Computed properties of HfTiSeTe3 (Pm)

HfTiSeTe3 was modelled from ZrTiSeTe3 (Pm; itself made from ZrTiTe4 by substitution) by replacing Zr by Hf.

VASP relaxed the cell in r2SCAN+D3(BJ), with PBE PAW potentials (Ti_sv, Se, Te, Hf_pv), a 450 eV cutoff, Gaussian smearing of 0.1 eV. That geometry also served for the hybrid HSE06+D3(BJ) (VASP). A copy was also relaxed with rev-vdW-DF2 (VASP).

Computing times, on virtual CPUs of a shared Intel Xeon server
Method | k-points | One run
r2SCAN+D3(BJ) (VASP) | 5×9×5 | not given
r2SCAN+D3(BJ) (GPAW) | 5×9×5 | 3.8 min on 4 CPUs
rev-vdW-DF2 (VASP) | 5×9×5 | not given
M11-L (VASP) | 5×9×5 | not given
r2SCAN+rVV10 (VASP) | 5×9×5 | not given
HSE06+D3(BJ) (VASP) | 6×10×6 | not given
PBEsol+DMFT (w2dynamics) | 10×6×6 | not given
One run is the wall time to compute the 6-atom cell from scratch, at fixed geometry with those k-points, plus any analysis of its bands, orbitals and charges, which differs between methods. HSE06+D3(BJ) (VASP) takes its exact exchange from every second k-point along each axis. DMFT's k-points and times are for primitive cells, which can have fewer atoms, and one run covers its bands and all the iterations of its loop.

HSE06+D3(BJ) tends to make a metal's bands too wide and its moments too large, so a GGA is often nearer to measurement. The density of states is a broadened average over interpolated bands, and can be 20% or more from the value at the Fermi level itself. The k-mesh alone can make changes of about 3% in the density of states, so its trend here is hardly resolved.

Method | Formation energy (eV/atom) | Volume per atom (Å³) | Density of states within 0.4 eV of E_F (states/eV per atom)
r2SCAN+D3(BJ) | −1.018 | 27.69 | 0.36
HSE06+D3(BJ) | n/a | n/a | 0.22
rev-vdW-DF2 | −0.870 | 27.00 | 0.43

It has no band gap in r2SCAN+D3(BJ), and the states at the Fermi level are mainly Ti d. It has none in HSE06+D3(BJ) either. Dynamical mean-field theory (PBEsol+DMFT in w2dynamics; U = 3.7 eV and J = 0.57 eV on Ti d; a static U of 3 eV on Se p and 2 eV on Te p) describes the paramagnet at 600 K. Such results depend on U and J, and some true Mott insulators stay metals. The paramagnet is a Fermi liquid. It has a mass enhancement of 1.1 and no large unscreened d moment.

The crystal is monoclinic, Pm (No. 6), with a = 6.599 Å, b = 3.815 Å, c = 6.600 Å, β = 90.1°. Its sites are Ti 1a (0.007, 0, 0.012); Se 1b (0.159, 1/2, 0.225); Hf 1b (0.492, 1/2, 0.009); Te 1b (0.840, 1/2, 0.749), 1a (0.326, 0, 0.733), 1a (0.676, 0, 0.272).